Relaxed structures: LaLuO3

In LaLuO3, every Lu atom was replaced by Al or Sc. Each began in the structure of LaLuO3, and the atoms and the lattice relaxed within its symmetry.

LaAlO3 (C2/m), unstable to distortion according to a learned potential, relaxed in PBE (VASP):
{"group": "C2/m", "cell": {"a": 13.567, "b": 3.508, "c": 6.474, "beta": 115.95}, "sites": [["Al", "4i", 0.1763, 0, 0.8353], ["La", "4i", 0.1005, 0.5, 0.3054], ["O", "2a", 0, 0, 0], ["O", "2d", 0, 0.5, 0.5], ["O", "4i", 0.1752, 0.5, 0.9393], ["O", "4i", 0.1934, 0, 0.5843]]}

LaScO3 (C2/m), held on the lattice of LaLuO3, relaxed in PBE (VASP):
{"group": "C2/m", "cell": {"a": 13.436, "b": 3.841, "c": 6.438, "beta": 116.65}, "sites": [["La", "4i", 0.1103, 0.5, 0.3005], ["O", "2a", 0, 0, 0], ["O", "2d", 0, 0.5, 0.5], ["O", "4i", 0.1758, 0.5, 0.9737], ["O", "4i", 0.1829, 0, 0.5504], ["Sc", "4i", 0.15, 0, 0.8221]]}
